Crystal record: VNi3Te8 (C2/m)

The starting structure is that of NiTe2 (P-3m1), with 1/4 of the Ni replaced by V in one ordered arrangement.

The geometry is from rVV10 (420 eV cutoff) under symmetry constraints. Single-point runs followed with the hybrid HSE06 and r2SCAN+rVV10.

Computing times, on virtual CPUs of a shared Intel Xeon (Granite Rapids) server
Method | k-points | One run
rVV10 | 9×9×3 | 79 s on 16 CPUs
r2SCAN+rVV10 | 9×9×3 | 5.5 min on 8 CPUs
HSE06 | 5×5×2 | 28 min on 16 CPUs
One run is the wall time to compute the 12-atom cell from scratch, at fixed geometry with those k-points, plus any analysis of its bands, orbitals and charges, which differs between methods.

The density of states is a broadened average over interpolated bands, and can be 20% or more from the value at the Fermi level itself. Bulk VNi3Te8 was computed with parallel spins. At its relaxed geometry under rVV10, the lower of two antiparallel starts ends within 15 meV per magnetic atom, so the true order is left open. The geometry comes from the rVV10 functional, which tends to make lattice constants too large, by up to about 3%.

The crystal is monoclinic (C2/m). Its primitive cell in extended XYZ format, in Å:
12
Lattice="6.6405 -1.9375 -0.1068 6.6405 1.9375 -0.1068 -6.017 0 11.7834" pbc="T T T"
V -3.009 0 5.892
Ni 5.49 0 8.685
Ni 1.774 0 2.885
Ni 6.64 0 -0.107
Te 3.038 0 7.645
Te 7.809 0 9.928
Te 7.807 0 4.479
Te -0.543 0 7.091
Te -0.545 0 1.642
Te 4.226 0 3.925
Te -1.705 0 10.453
Te 8.969 0 1.117

Formation energy (eV/atom): rVV10 gives −0.165
Spin moment per atom (μB): rVV10 gives 0.15, HSE06 gives 0.20, r2SCAN+rVV10 gives 0.18
Volume per atom (Å³): rVV10 gives 25.06
Density of states within 0.4 eV of E_F (states/eV per atom): rVV10 gives 0.67, r2SCAN+rVV10 gives 0.54

It has no band gap in rVV10, and the states at the Fermi level are mainly Te p and V d.